MgMnGe4 (I4/mcm)

The starting structure is that of MgRuSn4 (I4/mcm), with Ru replaced by Mn, and Sn replaced by Ge.

Method
VASP relaxed the atoms and the lattice in PBE, with PBE PAW potentials (Mg, Mn_pv, Ge_d), a 520 eV cutoff, Gaussian smearing of 0.1 eV and 6×6×6 k-points along the computed cell's own vectors. The spins are collinear and spin–orbit coupling is left out, so no moment has an orbital part. An atom's moment is the part within a sphere round it, so the atoms' moments needn't add up to the cell's. In a test, a search of spin orders like the one below ended with antiparallel spins for three in four known antiferromagnets, and with parallel ones for seven in eight ferromagnets.

Computing times, on virtual CPUs of a shared Intel Xeon server
Method | k-points | Work | Runs | Total CPU time
PBE (VASP) | 6×6×6 | 1 cell of 12 atoms, relaxed | 5 | 3.7 h
A total includes any relaxation, mostly from another method's geometry, and further runs for band edges, spin states, other properties or references, whose cells and meshes can differ.

The PBE formation energy is against the pure elements, each relaxed by the same method, and has no fitted corrections. In a test on known compounds, such values lay typically 0.05 eV per atom from measured enthalpies, and over 0.18 in one case of ten. It doesn't show whether the crystal is stable against other compounds.

Structure
The crystal is tetragonal, I4/mcm (No. 140), with a = 6.179 Å, c = 10.666 Å. These and the sites are of the conventional cell, and the computed one has 12 atoms.

Element | Site | Position | Spin moment in PBE (μB)
Mg | 4c | 0, 0, 0 | 0.00
Mn | 4a | 0, 0, 1/4 | 0.44
Ge | 16l | 0.3483, 0.1517, 0.1510 | −0.01

Results
Net spin moment of the 12-atom cell: PBE gives 0.80 μB
Formation energy: PBE gives −0.034 eV/atom
Volume: PBE gives 16.97 Å³ per atom

In PBE the state given has parallel spins, and no gap or one of under 0.1 eV. Its spins started with sizes of 4 μB on Mn. The crystal was first relaxed from a start with parallel spins, and two other patterns of signs were then tried at that geometry. The first state is the one given. The nearest other had no atom with a moment of 0.1 μB or more, with a net moment of 0.00 μB for this cell, and lay 4 meV per atom of Mn above it. So small a difference leaves the true order open. The relaxation kept the symmetry of the atoms and their starting spins. Any distortions of under 0.02 Å were then averaged out.